Relaxed structures: Zn2Cd2Se3Te

The amount of Al in Zn2Cd2Se3Te was varied, by putting it in place of one Cd atom (next to 3 Se and 1 Te) in cells of 32 and 16 atoms. In each cell the atoms and the lattice relaxed.

Al substituting for Cd (next to 3 Se and 1 Te) in Zn2Cd2Se3Te (P3m1), 12.5% Al, relaxed in PBEsol (VASP):
{"group": "P3m1", "cell": {"a": 8.434, "c": 13.84}, "sites": [["Al", "1c", "2/3", "1/3", 0.7551], ["Cd", "1a", 0, 0, 0.0158], ["Cd", "3d", 0.1638, 0.3276, 0.7488], ["Cd", "3d", 0.502, 0.004, 0.0082], ["Se", "1a", 0, 0, 0.3009], ["Se", "1a", 0, 0, 0.8245], ["Se", "1c", "2/3", "1/3", 0.0804], ["Se", "3d", 0.1688, 0.3377, 0.0773], ["Se", "3d", 0.5006, 0.0013, 0.3065], ["Se", "3d", 0.5093, 0.0187, 0.8141], ["Te", "1c", "2/3", "1/3", 0.559], ["Te", "3d", 0.1655, 0.331, 0.5476], ["Zn", "1a", 0, 0, 0.4763], ["Zn", "1c", "2/3", "1/3", 0.2583], ["Zn", "3d", 0.0001, 0.5, 0.4827], ["Zn", "3d", 0.1676, 0.3352, 0.2558]]}

Al substituting for Cd (next to 3 Se and 1 Te) in Zn2Cd2Se3Te (P3m1), 25% Al, relaxed in PBEsol (VASP):
16
Lattice="2.116 -3.665 0 -4.232 0 0 0 0 -27.226" pbc="T T T"
Se 0 -2.443 -24.789
Cd 0 0 -23.831
Te 0 0 -21.028
Zn 0 -2.443 -20.106
Se 0 -2.443 -17.649
Zn 0 0 -17.002
Se 0 0 -14.52
Cd 0 -2.443 -13.621
Se 0 -2.443 -10.92
Al 0 0 -10.331
Te 0 0 -7.652
Zn 0 -2.443 -6.701
Se 0 -2.443 -4.275
Zn 0 0 -3.584
Se 0 0 -1.142
Cd 0 -2.443 -0.19
